Computed properties of FeCoPt (P63/mmc)

The starting structure is a calculated one from the Alexandria database (agm001013884).

How was it computed?
We optimised the atoms and lattice with plane-wave PBEsol in VASP, keeping the symmetry. We then ran mBEEF (VASP) on the result. For comparison we relaxed it with the machine-learned potential MACE-MPA-0.

Computing times, on virtual CPUs of a shared Intel Xeon server
Method | k-points | One run
PBEsol (VASP) | 10×10×7 | not given
mBEEF (VASP) | 10×10×7 | not given
r2SCAN (GPAW) | 10×10×7 | 2.8 min on 8 CPUs
MACE-MPA-0 | n/a | under 1 s on 1 CPU
PBEsol+DMFT (w2dynamics) | 16×16×12 | not given
One run is the wall time to compute the 6-atom cell from scratch, at fixed geometry with those k-points, plus any analysis of its bands, orbitals and charges, which differs between methods. DMFT's k-points and times are for primitive cells, which can have fewer atoms, and one run covers its bands and all the iterations of its loop.

The anisotropy is the energy with the spins across an axis, as a mean over such directions, less that with them along it. Here that axis is the crystal's main axis of symmetry. It is the spin-orbit part alone, with no dipolar or shape energy, for a perfectly ordered crystal at 0 K, from the magnetic force theorem on a finer k-mesh than the one listed (in the first method, 18×18×13). In tests on 17 metals, PBEsol gave the measured sign for 16, but came within a factor of two for only 10. mBEEF is a meta-GGA that was fitted to molecules, solids and adsorption together. Bulk FeCoPt was computed with parallel spins. At its relaxed geometry under PBEsol, one antiparallel start ends about 65 meV per magnetic atom higher, and no other order was tried.

What does the calculation predict?
Method | Formation energy (eV/atom) | Spin moment per atom (μB) | Volume per atom (Å³) | Magnetocrystalline anisotropy (positive for an easy axis), in meV/atom
PBEsol | −0.083 | 1.62 | 12.45 | −2.669
MACE-MPA-0 | −0.100 | n/a | 13.08 | n/a
mBEEF | n/a | 1.72 | n/a | n/a

It has no band gap in PBEsol, and the states at the Fermi level are mainly Co d and Fe d. LDA in the program GPAW has no result, as it didn't converge within the allowed steps. Dynamical mean-field theory (PBEsol+DMFT in w2dynamics; U = 7.3 eV and J = 0.88 eV on Co d; U = 6.6 eV and J = 0.82 eV on Fe d) describes the paramagnet at 600 K. Such results depend on U and J. The paramagnet is a bad metal, in which d electrons of Fe scatter too strongly to form quasiparticles, so it has no mass enhancement. It has unscreened d moments of up to 2.5 μB.

What is known of its stability?
At 0 K, PBEsol finds no imaginary vibration at the zone centre.

Where are the atoms?
The crystal is hexagonal, P63/mmc (No. 194), with a = 4.083 Å, c = 5.175 Å. Its sites are Fe 2c (1/3, 2/3, 1/4); Co 2d (2/3, 1/3, 1/4); Pt 2a (0, 0, 0).